Relaxed structures: Mg3Cu2Zn2P4

In Mg3Cu2Zn2P4, every Zn atom was replaced by Cd, Hg or Pb. Each began in the structure of Mg3Cu2Zn2P4, and the atoms and the lattice relaxed within its symmetry.

Mg3Cu2Cd2P4 (P-3m1), unstable to distortion according to a learned potential, relaxed in PBEsol (GPAW):
{"group": "P-3m1", "cell": {"a": 3.997, "c": 13.716}, "sites": [["Cd", "2d", "1/3", "2/3", 0.5663], ["Cu", "2d", "1/3", "2/3", 0.1324], ["Mg", "1a", 0, 0, 0], ["Mg", "2c", 0, 0, 0.2494], ["P", "2d", "1/3", "2/3", 0.3538], ["P", "2d", "1/3", "2/3", 0.8772]]}

Mg3Cu2Hg2P4 (P-3m1), unstable to distortion according to a learned potential, relaxed in PBEsol (GPAW):
{"group": "P-3m1", "cell": {"a": 3.993, "c": 13.888}, "sites": [["Cu", "2d", "1/3", "2/3", 0.1375], ["Hg", "2d", "1/3", "2/3", 0.5682], ["Mg", "1a", 0, 0, 0], ["Mg", "2c", 0, 0, 0.2476], ["P", "2d", "1/3", "2/3", 0.3419], ["P", "2d", "1/3", "2/3", 0.8805]]}

Mg3Cu2Pb2P4 (P-3m1), relaxed in PBEsol (GPAW):
{"group": "P-3m1", "cell": {"a": 3.905, "c": 15.922}, "sites": [["Cu", "2d", "1/3", "2/3", 0.1173], ["Mg", "1a", 0, 0, 0], ["Mg", "2c", 0, 0, 0.2224], ["P", "2d", "1/3", "2/3", 0.3116], ["P", "2d", "1/3", "2/3", 0.8924], ["Pb", "2d", "1/3", "2/3", 0.588]]}

Mg3Cu2Cd2P4 (P-3m1), held on the lattice of Mg3Cu2Zn2P4, relaxed in r2SCAN (VASP):
{"group": "P-3m1", "cell": {"a": 3.91, "c": 13.481}, "sites": [["Cd", "2d", "1/3", "2/3", 0.5667], ["Cu", "2d", "1/3", "2/3", 0.1315], ["Mg", "1a", 0, 0, 0], ["Mg", "2c", 0, 0, 0.2469], ["P", "2d", "1/3", "2/3", 0.3493], ["P", "2d", "1/3", "2/3", 0.8788]]}

Mg3Cu2Cd2P4 (P-3m1), held on the lattice of Mg3Cu2Zn2P4, relaxed in PBEsol (GPAW):
{"group": "P-3m1", "cell": {"a": 3.905, "c": 13.4}, "sites": [["Cd", "2d", "1/3", "2/3", 0.5658], ["Cu", "2d", "1/3", "2/3", 0.1334], ["Mg", "1a", 0, 0, 0], ["Mg", "2c", 0, 0, 0.2483], ["P", "2d", "1/3", "2/3", 0.3503], ["P", "2d", "1/3", "2/3", 0.8786]]}
